Relaxed structures: Ru4GeSi

In Ru4GeSi, every Ru atom was replaced by Co, Ir or Pt. Each began in the structure of Ru4GeSi, and the atoms and the lattice relaxed within its symmetry.

Ru4GeSi (P-6m2), spin-polarized, unstable to distortion according to a learned potential, relaxed in PBE:
{"group": "P-6m2", "cell": {"a": 4.253, "c": 5.301}, "sites": [["Ge", "1c", "1/3", "2/3", 0], ["Ru", "1a", 0, 0, 0], ["Ru", "1d", "1/3", "2/3", 0.5], ["Ru", "2i", "2/3", "1/3", 0.2539], ["Si", "1b", 0, 0, 0.5]]}

Co4GeSi (P-6m2), unstable to distortion according to a learned potential, relaxed in PBE:
{"group": "P-6m2", "cell": {"a": 3.944, "c": 4.956}, "sites": [["Co", "1a", 0, 0, 0], ["Co", "1d", "1/3", "2/3", 0.5], ["Co", "2i", "2/3", "1/3", 0.2548], ["Ge", "1c", "1/3", "2/3", 0], ["Si", "1b", 0, 0, 0.5]]}

Pt4GeSi (P-6m2), unstable to distortion according to a learned potential, relaxed in PBE:
{"group": "P-6m2", "cell": {"a": 4.159, "c": 6.246}, "sites": [["Ge", "1c", "1/3", "2/3", 0], ["Pt", "1a", 0, 0, 0], ["Pt", "1d", "1/3", "2/3", 0.5], ["Pt", "2i", "2/3", "1/3", 0.2559], ["Si", "1b", 0, 0, 0.5]]}

Pt4GeSi (P-6m2), held on the lattice of Ru4GeSi, relaxed in PBE:
{"group": "P-6m2", "cell": {"a": 4.253, "c": 5.301}, "sites": [["Ge", "1c", "1/3", "2/3", 0], ["Pt", "1a", 0, 0, 0], ["Pt", "1d", "1/3", "2/3", 0.5], ["Pt", "2i", "2/3", "1/3", 0.2523], ["Si", "1b", 0, 0, 0.5]]}
